Relaxed structures: CuGaO2

Biaxial strain was applied to CuGaO2 in the (0001) plane. Positive strain is tensile. The atoms and the rest of the lattice relaxed, so that the only stress is the imposed one.

CuGaO2 (R-3m), -1.2% biaxial strain in the (0001) plane, relaxed in PBEsol (VASP):
{"group": "R-3m", "cell": {"a": 2.938, "c": 17.232}, "sites": [["Cu", "3a", 0, 0, 0], ["Ga", "3b", 0, 0, 0.5], ["O", "6c", 0, 0, 0.1072]]}

CuGaO2 (R-3m), +1.2% biaxial strain in the (0001) plane, relaxed in PBEsol (VASP):
{"group": "R-3m", "cell": {"a": 3.009, "c": 17.054}, "sites": [["Cu", "3a", 0, 0, 0], ["Ga", "3b", 0, 0, 0.5], ["O", "6c", 0, 0, 0.1081]]}

CuGaO2 (R-3m), +2.4% biaxial strain in the (0001) plane, relaxed in PBEsol (VASP):
{"group": "R-3m", "cell": {"a": 3.045, "c": 16.966}, "sites": [["Cu", "3a", 0, 0, 0], ["Ga", "3b", 0, 0, 0.5], ["O", "6c", 0, 0, 0.1085]]}

CuGaO2 (R-3m), +2.4% biaxial strain in the (0001) plane, other dimensions held, relaxed in PBEsol (VASP):
{"group": "R-3m", "cell": {"a": 3.045, "c": 17.143}, "sites": [["Cu", "3a", 0, 0, 0], ["Ga", "3b", 0, 0, 0.5], ["O", "6c", 0, 0, 0.1083]]}
